Relaxed structures: BeZnGe2N4

The Be and Ge atoms of BeZnGe2N4 were arranged in different patterns on the sites that they share. All patterns used one cell of 16 atoms with 6 of these sites, and the atoms and the lattice relaxed.

BeZnGe2N4 (I-4), relaxed in HSE06 (VASP):
{"group": "I-4", "cell": {"a": 4.35, "c": 8.637}, "sites": [["Be", "2d", 0, 0.5, 0.75], ["Ge", "2a", 0, 0, 0], ["Ge", "2c", 0, 0.5, 0.25], ["N", "8g", 0.2282, 0.759, 0.8656], ["Zn", "2b", 0, 0, 0.5]]}

BeZnGe2N4 (I-4), relaxed in PBEsol (GPAW) (doubtful: it relaxed to a cell whose proportions differ from the given one's by over 8%):
{"group": "I-4", "cell": {"a": 4.358, "c": 8.682}, "sites": [["Be", "2c", 0, 0.5, 0.25], ["Ge", "2b", 0, 0, 0.5], ["Ge", "2d", 0, 0.5, 0.75], ["N", "8g", 0.229, 0.7535, 0.3659], ["Zn", "2a", 0, 0, 0]]}

BeZnGe2N4 (I-42m), relaxed in HSE06 (VASP):
{"group": "I-42m", "cell": {"a": 4.335, "c": 8.62}, "sites": [["Be", "2a", 0, 0, 0], ["Ge", "4d", 0, 0.5, 0.25], ["N", "8i", 0.2261, 0.2261, 0.873], ["Zn", "2b", 0, 0, 0.5]]}

BeZnGe2N4 (I-42m), relaxed in PBEsol (GPAW) (doubtful: it relaxed to a cell whose proportions differ from the given one's by over 8%):
{"group": "I-42m", "cell": {"a": 4.352, "c": 8.639}, "sites": [["Be", "2a", 0, 0, 0], ["Ge", "4d", 0, 0.5, 0.25], ["N", "8i", 0.2272, 0.2272, 0.8753], ["Zn", "2b", 0, 0, 0.5]]}

BeZnGe2N4 (started in I-42m), relaxed in r2SCAN (VASP):
{"group": "Fmm2", "cell": {"a": 6.144, "b": 6.144, "c": 8.64}, "sites": [["Be", "4a", 0, 0, 0.5001], ["Ge", "8b", 0.25, 0.25, 0.25], ["N", "8c", 0, 0.2267, 0.6262], ["N", "8d", 0.2267, 0, 0.3738], ["Zn", "4a", 0, 0, 0.9999]]}

BeZnGe2N4 (Aem2), relaxed in PBEsol (GPAW) (doubtful: it relaxed to a cell whose proportions differ from the given one's by over 8%):
{"group": "Aem2", "cell": {"a": 6.201, "b": 6.189, "c": 8.639}, "sites": [["Be", "4b", 0.5, 0, 0.4934], ["Ge", "4a", 0, 0, 0.0054], ["Ge", "4c", 0.2699, 0.25, 0.2503], ["N", "4c", 0.0131, 0.25, 0.3769], ["N", "4c", 0.4883, 0.25, 0.3917], ["N", "8d", 0.2576, 0.0121, 0.116], ["Zn", "4c", 0.2667, 0.25, 0.7502]]}

BeZnGe2N4 (Aem2), relaxed in r2SCAN (VASP):
{"group": "Aem2", "cell": {"a": 6.205, "b": 6.183, "c": 8.621}, "sites": [["Be", "4b", 0.5, 0, 0.4927], ["Ge", "4a", 0, 0, 0.0055], ["Ge", "4c", 0.2685, 0.25, 0.2502], ["N", "4c", 0.0143, 0.25, 0.3783], ["N", "4c", 0.4854, 0.25, 0.3909], ["N", "8d", 0.2554, 0.0141, 0.1161], ["Zn", "4c", 0.2673, 0.25, 0.7503]]}

BeZnGe2N4 (Ama2), relaxed in PBEsol (GPAW) (doubtful: it relaxed to a cell whose proportions differ from the given one's by over 8%):
{"group": "Ama2", "cell": {"a": 6.183, "b": 6.187, "c": 8.678}, "sites": [["Be", "4a", 0, 0, 0.5059], ["Ge", "4a", 0, 0, 0.9952], ["Ge", "4b", 0.25, 0.2645, 0.249], ["N", "4b", 0.25, 0.0111, 0.1233], ["N", "4b", 0.25, 0.4867, 0.1091], ["N", "8c", 0.0126, 0.2421, 0.3842], ["Zn", "4b", 0.25, 0.2381, 0.749]]}

BeZnGe2N4 (Ama2), relaxed in r2SCAN (VASP):
{"group": "Ama2", "cell": {"a": 6.179, "b": 6.189, "c": 8.658}, "sites": [["Be", "4a", 0, 0, 0.5064], ["Ge", "4a", 0, 0, 0.9951], ["Ge", "4b", 0.25, 0.2645, 0.249], ["N", "4b", 0.25, 0.0134, 0.1221], ["N", "4b", 0.25, 0.485, 0.1098], ["N", "8c", 0.0145, 0.2442, 0.3843], ["Zn", "4b", 0.25, 0.2392, 0.749]]}
